Relaxed structures: Mg3Zn3S4Te2

One point defect at a time was put into Mg3Zn3S4Te2: Mg vacancy (site 3 of 3); Te vacancy (next to 4 Mg). The perfect cell has 36 atoms. Its lattice was held, and the atoms relaxed.

A neutral Mg vacancy (site 3 of 3) in Mg3Zn3S4Te2 (P3m1), 36-atom cell, relaxed in r2SCAN (VASP):
{"group": "P31m", "cell": {"a": 7.034, "c": 20.295}, "sites": [["Mg", "1a", 0, 0, 0.4738], ["Mg", "2b", "1/3", "2/3", 0.0245], ["Mg", "2b", "1/3", "2/3", 0.4735], ["Mg", "3c", 0, 0.3343, 0.6789], ["S", "1a", 0, 0, 0.1372], ["S", "2b", "1/3", "2/3", 0.1428], ["S", "3c", 0, 0.3333, 0.4385], ["S", "3c", 0, 0.3349, 0.7986], ["S", "3c", 0, 0.6667, 0.29], ["Te", "1a", 0, 0, 0.6133], ["Te", "2b", "1/3", "2/3", 0.6126], ["Te", "3c", 0, 0.708, 0.963], ["Zn", "3c", 0, 0.3342, 0.3215], ["Zn", "3c", 0, 0.6648, 0.8344], ["Zn", "3c", 0, 0.6827, 0.1734]]}

A neutral Mg vacancy (site 3 of 3) in Mg3Zn3S4Te2 (P3m1), 36-atom cell, relaxed in PBEsol (VASP):
{"group": "P31m", "cell": {"a": 6.984, "c": 20.287}, "sites": [["Mg", "1a", 0, 0, 0.4736], ["Mg", "2b", "1/3", "2/3", 0.0248], ["Mg", "2b", "1/3", "2/3", 0.4728], ["Mg", "3c", 0, 0.3349, 0.6803], ["S", "1a", 0, 0, 0.1358], ["S", "2b", "1/3", "2/3", 0.1436], ["S", "3c", 0, 0.333, 0.4369], ["S", "3c", 0, 0.335, 0.8002], ["S", "3c", 0, 0.6664, 0.2892], ["Te", "1a", 0, 0, 0.6131], ["Te", "2b", "1/3", "2/3", 0.6119], ["Te", "3c", 0, 0.7139, 0.9635], ["Zn", "3c", 0, 0.3327, 0.3204], ["Zn", "3c", 0, 0.6648, 0.8356], ["Zn", "3c", 0, 0.6824, 0.1731]]}

A neutral Te vacancy (next to 4 Mg) in Mg3Zn3S4Te2 (P3m1), 36-atom cell, relaxed in r2SCAN (VASP):
{"group": "P31m", "cell": {"a": 7.034, "c": 20.295}, "sites": [["Mg", "1a", 0, 0, 0.0207], ["Mg", "1a", 0, 0, 0.4744], ["Mg", "2b", "1/3", "2/3", 0.0213], ["Mg", "2b", "1/3", "2/3", 0.4843], ["Mg", "3c", 0, 0.2655, 0.671], ["S", "1a", 0, 0, 0.1432], ["S", "2b", "1/3", "2/3", 0.1435], ["S", "3c", 0, 0.331, 0.7923], ["S", "3c", 0, 0.3335, 0.4434], ["S", "3c", 0, 0.6667, 0.2933], ["Te", "2b", "1/3", "2/3", 0.6198], ["Te", "3c", 0, 0.6659, 0.9577], ["Zn", "3c", 0, 0.3341, 0.3266], ["Zn", "3c", 0, 0.6666, 0.1767], ["Zn", "3c", 0, 0.6672, 0.8262]]}

A neutral Te vacancy (next to 4 Mg) in Mg3Zn3S4Te2 (P3m1), 36-atom cell, relaxed in PBEsol (VASP):
{"group": "P31m", "cell": {"a": 6.984, "c": 20.287}, "sites": [["Mg", "1a", 0, 0, 0.0212], ["Mg", "1a", 0, 0, 0.4776], ["Mg", "2b", "1/3", "2/3", 0.0218], ["Mg", "2b", "1/3", "2/3", 0.4837], ["Mg", "3c", 0, 0.2643, 0.6708], ["S", "1a", 0, 0, 0.144], ["S", "2b", "1/3", "2/3", 0.1442], ["S", "3c", 0, 0.3315, 0.7921], ["S", "3c", 0, 0.3328, 0.4429], ["S", "3c", 0, 0.6663, 0.2935], ["Te", "2b", "1/3", "2/3", 0.6193], ["Te", "3c", 0, 0.6658, 0.9564], ["Zn", "3c", 0, 0.3328, 0.3267], ["Zn", "3c", 0, 0.6667, 0.1774], ["Zn", "3c", 0, 0.6678, 0.8258]]}
